Relaxed structures: Co5Cu3

Biaxial strain was applied to Co5Cu3 in the (0001) plane. Positive strain is tensile. The atoms and the rest of the lattice relaxed, so that the only stress is the imposed one.

Co5Cu3 (P-6m2), -2.4% biaxial strain in the (0001) plane, spin-polarized, relaxed in PBE (GPAW):
{"group": "P-6m2", "cell": {"a": 2.455, "c": 16.822}, "sites": [["Co", "1f", "2/3", "1/3", 0.5], ["Co", "2g", 0, 0, 0.3778], ["Co", "2h", "1/3", "2/3", 0.2578], ["Cu", "1e", "2/3", "1/3", 0], ["Cu", "2g", 0, 0, 0.1297]]}

Co5Cu3 (P-6m2), -1.2% biaxial strain in the (0001) plane, spin-polarized, relaxed in PBE (GPAW):
{"group": "P-6m2", "cell": {"a": 2.485, "c": 16.7}, "sites": [["Co", "1f", "2/3", "1/3", 0.5], ["Co", "2g", 0, 0, 0.3777], ["Co", "2h", "1/3", "2/3", 0.2578], ["Cu", "1e", "2/3", "1/3", 0], ["Cu", "2g", 0, 0, 0.1296]]}

Co5Cu3 (P-6m2), +1.2% biaxial strain in the (0001) plane, spin-polarized, relaxed in PBE (GPAW):
{"group": "P-6m2", "cell": {"a": 2.545, "c": 16.449}, "sites": [["Co", "1f", "2/3", "1/3", 0.5], ["Co", "2g", 0, 0, 0.3773], ["Co", "2h", "1/3", "2/3", 0.2575], ["Cu", "1e", "2/3", "1/3", 0], ["Cu", "2g", 0, 0, 0.1293]]}

Co5Cu3 (P-6m2), +2.4% biaxial strain in the (0001) plane, spin-polarized, relaxed in PBE (GPAW):
{"group": "P-6m2", "cell": {"a": 2.575, "c": 16.324}, "sites": [["Co", "1f", "2/3", "1/3", 0.5], ["Co", "2g", 0, 0, 0.3771], ["Co", "2h", "1/3", "2/3", 0.2573], ["Cu", "1e", "2/3", "1/3", 0], ["Cu", "2g", 0, 0, 0.1291]]}

Co5Cu3 (P-6m2), +2.4% biaxial strain in the (0001) plane, other dimensions held, spin-polarized, relaxed in PBE (GPAW):
{"group": "P-6m2", "cell": {"a": 2.575, "c": 16.574}, "sites": [["Co", "1f", "2/3", "1/3", 0.5], ["Co", "2g", 0, 0, 0.3775], ["Co", "2h", "1/3", "2/3", 0.2582], ["Cu", "1e", "2/3", "1/3", 0], ["Cu", "2g", 0, 0, 0.1297]]}
